Relaxed structures: In3NAs2

The amount of S in In3NAs2 was varied, by putting it in place of one As atom (site 2 of 2) in cells of 24 and 12 atoms. In each cell the atoms and the lattice relaxed.

S substituting for As (site 2 of 2) in In3NAs2 (P3m1), 12.5% S, relaxed in PBEsol (VASP):
{"group": "P3m1", "cell": {"a": 8.047, "c": 10.056}, "sites": [["As", "1b", "1/3", "2/3", 0.0194], ["As", "3d", 0.0065, 0.5033, 0.645], ["As", "3d", 0.33, 0.165, 0.0101], ["In", "1a", 0, 0, 0.3815], ["In", "1b", "1/3", "2/3", 0.762], ["In", "1c", "2/3", "1/3", 0.1142], ["In", "3d", 0.1654, 0.3309, 0.122], ["In", "3d", 0.3386, 0.1693, 0.7521], ["In", "3d", 0.5012, 0.0023, 0.3808], ["N", "1c", "2/3", "1/3", 0.3298], ["N", "3d", 0.1646, 0.3291, 0.3373], ["S", "1a", 0, 0, 0.6515]]}

S substituting for As (site 2 of 2) in In3NAs2 (P3m1), 12.5% S, relaxed in LDA (CP2K):
{"group": "P3m1", "cell": {"a": 7.991, "c": 9.987}, "sites": [["As", "1b", "1/3", "2/3", 0.0195], ["As", "3d", 0.0066, 0.5033, 0.645], ["As", "3d", 0.33, 0.165, 0.01], ["In", "1a", 0, 0, 0.3823], ["In", "1b", "1/3", "2/3", 0.762], ["In", "1c", "2/3", "1/3", 0.1138], ["In", "3d", 0.1654, 0.3308, 0.1217], ["In", "3d", 0.3385, 0.1692, 0.7517], ["In", "3d", 0.5011, 0.0022, 0.381], ["N", "1c", "2/3", "1/3", 0.33], ["N", "3d", 0.1646, 0.3293, 0.3375], ["S", "1a", 0, 0, 0.6512]]}

S substituting for As (site 2 of 2) in In3NAs2 (P3m1), 25% S, relaxed in PBEsol (VASP):
12
Lattice="2.013 -3.4866 0 -4.026 0 0 0 0 -20.1443" pbc="T T T"
In 0 0 -17.664
As -2.013 -1.162 -16.604
In -2.013 -1.162 -13.961
N 0 -2.324 -13.434
In 0 -2.324 -11.302
As 0 0 -10.182
In 0 0 -7.603
S -2.013 -1.162 -6.499
In -2.013 -1.162 -3.739
N 0 -2.324 -3.418
In 0 -2.324 -1.215
As 0 0 -0.136

S substituting for As (site 2 of 2) in In3NAs2 (P3m1), 25% S, relaxed in LDA (CP2K):
12
Lattice="1.9992 -3.4627 0 -3.9984 0 0 0 0 -19.9961" pbc="T T T"
In 0 0 -17.535
As -1.999 -1.154 -16.481
In -1.999 -1.154 -13.856
N 0 -2.308 -13.334
In 0 -2.308 -11.209
As 0 0 -10.104
In 0 0 -7.538
S -1.999 -1.154 -6.446
In -1.999 -1.154 -3.728
N 0 -2.308 -3.401
In 0 -2.308 -1.21
As 0 0 -0.138
